Tetragonal Sc2FeAlC from first principles

The starting structure is a calculated one from the Alexandria database (agm001610846).

We optimised the atoms and lattice with plane-wave r2SCAN in our DFT code, keeping the symmetry. For comparison we relaxed it with the hybrid HSE06 (our DFT code), PBEsol (Quantum ESPRESSO) and the machine-learned potential MACE-MPA-0.

Computing times, on virtual CPUs of a shared AMD EPYC server
Method | k-points | One run
r2SCAN (our DFT code) | 8×8×10 | 28 s on 1 CPU
r2SCAN (GPAW) | 8×8×10 | not given
PBEsol (Quantum ESPRESSO) | 8×8×10 | not given
MVS (VASP) | 8×8×10 | not given
r2SCAN+rVV10 (our DFT code) | 8×8×10 | 16 s on 1 CPU
HSE06 (our DFT code) | 7×7×8 | 40 s on 2 CPUs
MACE-MPA-0 | n/a | under 1 s on 1 CPU
PBEsol+DMFT (w2dynamics) | 14×12×12 | not given
One run is the wall time to compute the 5-atom cell from scratch, at fixed geometry with those k-points, plus any analysis of its bands, orbitals and charges, which differs between methods. DMFT's k-points and times are for primitive cells, which can have fewer atoms, and one run covers its bands and all the iterations of its loop.

A machine-learned potential finds that this structure, once disturbed, distorts and gains at least 23 meV per atom. The properties listed below are for a state with no moment on Fe. The formation energy's elemental references include diamond-cubic C. HSE06 tends to make a metal's bands too wide and its moments too large, so a GGA is often nearer to measurement. The density of states is a broadened average over interpolated bands, and can be 20% or more from the value at the Fermi level itself.

Property | r2SCAN | HSE06 | PBEsol | MACE-MPA-0
Formation energy (eV/atom) | −0.414 | −0.210 | −0.478 | −0.469
Volume per atom (Å³) | 15.03 | 14.83 | 14.69 | 15.02
Bulk modulus (GPa) | n/a | 139 | n/a | 107
Density of states at E_F (states/eV per atom) | 0.50 | 0.34 | 0.56 | n/a
Shear modulus (GPa) | n/a | 93 | n/a | 70
Debye temperature from elasticity (K) | n/a | 636 | n/a | 553
Highest phonon at Γ (cm⁻¹) | n/a | 763 | n/a | 718

It has no band gap in r2SCAN, and the states at the Fermi level are mainly Fe d and Sc d. It has none in HSE06 either. Dynamical mean-field theory (PBEsol+DMFT in w2dynamics; U = 6.6 eV and J = 0.82 eV on Fe d) describes the paramagnet at 600 K. Such results depend on U and J. The paramagnet is a Fermi liquid. It has a mass enhancement of 1.4 and no large unscreened d moment.

At 0 K, LDA in our DFT code finds no imaginary vibration at the zone centre, though MACE-MPA-0 finds it unstable, with imaginary vibration in a supercell of 80 atoms (down to 83i cm⁻¹).

Tetragonal, P4/mmm (No. 123), with a = 4.545 Å, c = 3.639 Å
C 1b (0, 0, 1/2)
Al 1c (1/2, 1/2, 0)
Sc 2e (0, 1/2, 1/2)
Fe 1a (0, 0, 0)